Co10MoWSi8 (I4/mmm)

Co10MoWSi8 was derived from Fe5WSi4 (P4/mmm) by replacing Fe by Co, then replacing 50% of the W by Mo in an ordered pattern.

Method
PBEsol: plane-wave DFT, gave the structure
MACE-MPA-0: machine-learned potential, relaxed for itself
r2SCAN: meta-GGA DFT, relaxed for itself

Computing times, on virtual CPUs of a shared AMD EPYC server
Method | k-points | One run
PBEsol | 8×8×8 | 2.2 min on 2 CPUs
r2SCAN | 8×8×8 | 2.2 min on 2 CPUs
MACE-MPA-0 | n/a | under 1 s on 1 CPU
PBEsol+DMFT (w2dynamics) | 10×10×10 | not given
One run is the wall time to compute the 20-atom cell from scratch, at fixed geometry with those k-points, plus any analysis of its bands, orbitals and charges, which differs between methods. DMFT's k-points and times are for primitive cells, which can have fewer atoms, and one run covers its bands and all the iterations of its loop.

Bulk Co10MoWSi8 was computed with parallel spins. At its relaxed geometry under PBEsol, one antiparallel start ends within 15 meV per magnetic atom, so the true order is left open. The k-mesh alone can make changes of about 3% in the density of states, so its trend here is hardly resolved.

Structure
data_Co10MoWSi8
_symmetry_space_group_name_H-M 'I4/mmm'
_symmetry_Int_Tables_number 139
_cell_length_a 3.793
_cell_length_b 3.793
_cell_length_c 30.078
_cell_angle_alpha 90
_cell_angle_beta 90
_cell_angle_gamma 90
loop_
_atom_site_label
_atom_site_fract_x
_atom_site_fract_y
_atom_site_fract_z
Si1 0 0 0.1055
Si2 0 0 0.3943
Si3 0 0 0.2017
Si4 0 0 0.2983
Co1 0 0.5 0.25
Co2 0 0.5 0.0621
Co3 0 0.5 0.1534
Mo1 0 0 0
W1 0 0 0.5

Stability
At 0 K, MACE-MPA-0 finds no imaginary vibration in a supercell of 80 atoms.

Properties
Formation energy (eV/atom): PBEsol gives −0.469, MACE-MPA-0 gives −0.411
Spin moment per atom (μB): PBEsol gives 0.24, r2SCAN gives 0.42
Volume per atom (Å³): PBEsol gives 10.82, MACE-MPA-0 gives 10.92
Bulk modulus (GPa): MACE-MPA-0 gives 257

It has no band gap in PBEsol, and the states at the Fermi level are mainly Co d. Dynamical mean-field theory (PBEsol+DMFT in w2dynamics; U = 7.3 eV and J = 0.88 eV on Co d; U = 3.2 eV and J = 0.53 eV on Mo d) describes the paramagnet at 600 K. Such results depend on U and J. The paramagnet is a Fermi liquid. It has a mass enhancement of 1.5 and no large unscreened d moment.